Relaxed structures: Mg2SnSiN4

In Mg2SnSiN4, one Mg atom in 8 (site 1 of 2) was replaced by Cu, Zn or Ga. All runs used one cell of 32 atoms, in which the atoms and the lattice relaxed.

Cu substituting for Mg (site 1 of 2) in Mg2SnSiN4 (I-4), 1 in 8, spin-polarized, relaxed in PBEsol (VASP):
{"group": "I-4", "cell": {"a": 6.633, "c": 17.625}, "sites": [["Cu", "2a", 0, 0, 0], ["Mg", "2b", 0, 0, 0.5], ["Mg", "2c", 0, 0.5, 0.25], ["Mg", "2d", 0, 0.5, 0.75], ["Mg", "8g", 0.246, 0.7517, 0.1237], ["N", "8g", 0.0294, 0.2508, 0.68], ["N", "8g", 0.03, 0.7489, 0.4312], ["N", "8g", 0.0307, 0.7523, 0.9323], ["N", "8g", 0.0309, 0.2486, 0.182], ["Si", "8g", 0.2486, 0.2503, 0.1248], ["Sn", "4e", 0, 0, 0.2513], ["Sn", "4f", 0, 0.5, 0.0003]]}

Zn substituting for Mg (site 1 of 2) in Mg2SnSiN4 (I-4), 1 in 8, relaxed in PBEsol (VASP):
{"group": "I-4", "cell": {"a": 6.645, "c": 17.591}, "sites": [["Mg", "2b", 0, 0, 0.5], ["Mg", "2c", 0, 0.5, 0.25], ["Mg", "2d", 0, 0.5, 0.75], ["Mg", "8g", 0.2476, 0.751, 0.1243], ["N", "8g", 0.0301, 0.2504, 0.6803], ["N", "8g", 0.0303, 0.7487, 0.4313], ["N", "8g", 0.0303, 0.7516, 0.932], ["N", "8g", 0.0306, 0.2486, 0.1818], ["Si", "8g", 0.2486, 0.25, 0.1248], ["Sn", "4e", 0, 0, 0.251], ["Sn", "4f", 0, 0.5, 0], ["Zn", "2a", 0, 0, 0]]}

Ga substituting for Mg (site 1 of 2) in Mg2SnSiN4 (I-4), 1 in 8, relaxed in PBEsol (VASP):
{"group": "I-4", "cell": {"a": 6.658, "c": 17.643}, "sites": [["Ga", "2a", 0, 0, 0], ["Mg", "2b", 0, 0, 0.5], ["Mg", "2c", 0, 0.5, 0.25], ["Mg", "2d", 0, 0.5, 0.75], ["Mg", "8g", 0.2488, 0.7499, 0.125], ["N", "8g", 0.0294, 0.2482, 0.1822], ["N", "8g", 0.0306, 0.749, 0.4309], ["N", "8g", 0.0308, 0.7616, 0.9341], ["N", "8g", 0.0319, 0.2542, 0.6791], ["Si", "8g", 0.2458, 0.2512, 0.1251], ["Sn", "4e", 0, 0, 0.2524], ["Sn", "4f", 0, 0.5, 0.0004]]}
